Relaxed structures: Cu2GaBi

Films of Cu2GaBi with (11-20) faces were cut to different thicknesses. Each has the bulk's composition, and bare surfaces. The in-plane lattice was held at the bulk's, and all atoms relaxed.

The (11-20) surface of Cu2GaBi (P-6m2), 4.1 Å film, relaxed in PBEsol (GPAW):
8
Lattice="5.0134 0 0 0 7.0529 0 0 0 15.0304" pbc="T T F"
Bi 0 4.114 5.665
Ga 2.507 4.114 6.666
Cu 1.179 2.351 7.515
Cu 3.835 2.351 7.515
Cu 1.179 5.878 7.515
Cu 3.835 5.878 7.515
Ga 2.507 0.588 8.364
Bi 0 0.587 9.365

The (11-20) surface of Cu2GaBi (P-6m2), 6.1 Å film, relaxed in PBEsol (GPAW):
12
Lattice="5.0134 0 0 0 7.0529 0 0 0 17.0608" pbc="T T F"
Bi 0 3.48 6.247
Cu 1.291 5.824 6.682
Cu 3.722 5.824 6.682
Ga 2.507 1.058 6.851
Bi 0 0.185 8.53
Cu 1.26 2.555 8.53
Cu 3.753 2.555 8.53
Ga 2.507 4.648 8.53
Ga 2.507 1.058 10.209
Cu 1.291 5.824 10.379
Cu 3.722 5.824 10.379
Bi 0 3.48 10.814

The (11-20) surface of Cu2GaBi (P-6m2), 8.1 Å film, relaxed in PBEsol (GPAW):
16
Lattice="5.0134 0 0 0 7.0529 0 0 0 19.0912" pbc="T T F"
Bi 0 3.41 5.8
Ga 2.507 0.727 6.804
Cu 1.283 5.421 7.008
Cu 3.73 5.421 7.008
Cu 1.301 2.796 8.074
Cu 3.713 2.796 8.074
Bi 0 0.251 8.665
Ga 2.507 5.038 9.131
Ga 2.507 1.511 9.96
Bi 0 3.777 10.426
Cu 1.301 6.323 11.017
Cu 3.713 6.323 11.017
Cu 1.283 1.895 12.083
Cu 3.73 1.895 12.083
Ga 2.507 4.254 12.287
Bi 0 6.937 13.292
